Relaxed structures: ScGaAl2P4

Films of ScGaAl2P4 with (110) faces were cut to different thicknesses. Each has the bulk's composition, and bare surfaces. The in-plane lattice was held at the bulk's, and all atoms relaxed.

The (110) surface of ScGaAl2P4 (P4/mmm), 5.2 Å film, relaxed in r2SCAN:
16
Lattice="10.2758 0 0 0 5.1505 0 0 0 15.5758" pbc="T T F"
P 2.69 0 6.359
P 7.586 0 6.359
P 0 2.575 6.404
P 5.138 2.575 6.352
Sc 0 0 6.564
Ga 5.138 0 6.825
Al 2.559 2.575 6.81
Al 7.717 2.575 6.81
Al 2.559 0 8.766
Al 7.717 0 8.766
Ga 5.138 2.575 8.751
Sc 0 2.575 9.011
P 0 0 9.172
P 5.138 0 9.224
P 2.69 2.575 9.216
P 7.586 2.575 9.216

The (110) surface of ScGaAl2P4 (P4/mmm), 7.7 Å film, relaxed in r2SCAN:
24
Lattice="10.2758 0 0 0 5.1505 0 0 0 18.1516" pbc="T T F"
P 0 2.575 6.343
Sc 0 0 6.511
P 2.687 0 6.487
P 7.588 0 6.487
P 5.138 2.575 6.517
Ga 5.138 0 6.653
Al 2.532 2.575 6.671
Al 7.744 2.575 6.671
P 0 0 9.076
Al 2.641 0 9.076
P 5.138 0 9.076
Al 7.635 0 9.076
Sc 0 2.575 9.076
P 2.642 2.575 9.076
Ga 5.138 2.575 9.076
P 7.634 2.575 9.076
Ga 5.138 0 11.499
Al 2.532 2.575 11.481
Al 7.744 2.575 11.481
Sc 0 0 11.641
P 5.138 2.575 11.635
P 2.687 0 11.665
P 7.588 0 11.665
P 0 2.575 11.808

The (110) surface of ScGaAl2P4 (P4/mmm), 10.3 Å film, relaxed in r2SCAN:
32
Lattice="10.2758 0 0 0 5.1505 0 0 0 20.7274" pbc="T T F"
P 0 2.575 6.322
Sc 0 0 6.482
P 2.685 0 6.478
P 7.591 0 6.478
P 5.138 2.575 6.467
Ga 5.138 0 6.707
Al 2.539 2.575 6.76
Al 7.736 2.575 6.76
Ga 5.138 2.575 8.922
P 0 0 9.046
Al 2.618 0 8.957
Al 7.658 0 8.957
Sc 0 2.575 9.021
P 5.138 0 9.14
P 2.646 2.575 9.179
P 7.63 2.575 9.179
P 2.646 0 11.548
P 7.63 0 11.548
P 5.138 2.575 11.587
Sc 0 0 11.707
P 0 2.575 11.682
Ga 5.138 0 11.805
Al 2.618 2.575 11.771
Al 7.658 2.575 11.771
Al 2.539 0 13.968
Al 7.736 0 13.968
Ga 5.138 2.575 14.02
Sc 0 2.575 14.245
P 2.685 2.575 14.25
P 7.591 2.575 14.25
P 5.138 0 14.26
P 0 0 14.406

The (110) surface of ScGaAl2P4 (P4/mmm), 12.9 Å film, relaxed in r2SCAN:
40
Lattice="10.2758 0 0 0 5.1505 0 0 0 23.3033" pbc="T T F"
P 0 2.575 6.298
Sc 0 0 6.47
P 2.686 0 6.525
P 7.59 0 6.525
P 5.138 2.575 6.497
Ga 5.138 0 6.681
Al 2.545 2.575 6.748
Al 7.731 2.575 6.748
P 0 0 9.019
Al 2.614 0 9.035
Al 7.662 0 9.035
Sc 0 2.575 9
Ga 5.138 2.575 8.991
P 5.138 0 9.16
P 2.646 2.575 9.17
P 7.63 2.575 9.17
Sc 0 0 11.652
P 2.636 0 11.652
Ga 5.138 0 11.652
P 7.64 0 11.652
P 0 2.575 11.652
Al 2.603 2.575 11.652
P 5.138 2.575 11.652
Al 7.673 2.575 11.652
P 5.138 0 14.143
P 2.646 2.575 14.133
P 7.63 2.575 14.133
P 0 0 14.284
Al 2.614 0 14.268
Al 7.662 0 14.268
Sc 0 2.575 14.303
Ga 5.138 2.575 14.312
Ga 5.138 0 16.622
Al 2.545 2.575 16.555
Al 7.731 2.575 16.555
Sc 0 0 16.833
P 2.686 0 16.778
P 7.59 0 16.778
P 5.138 2.575 16.806
P 0 2.575 17.005
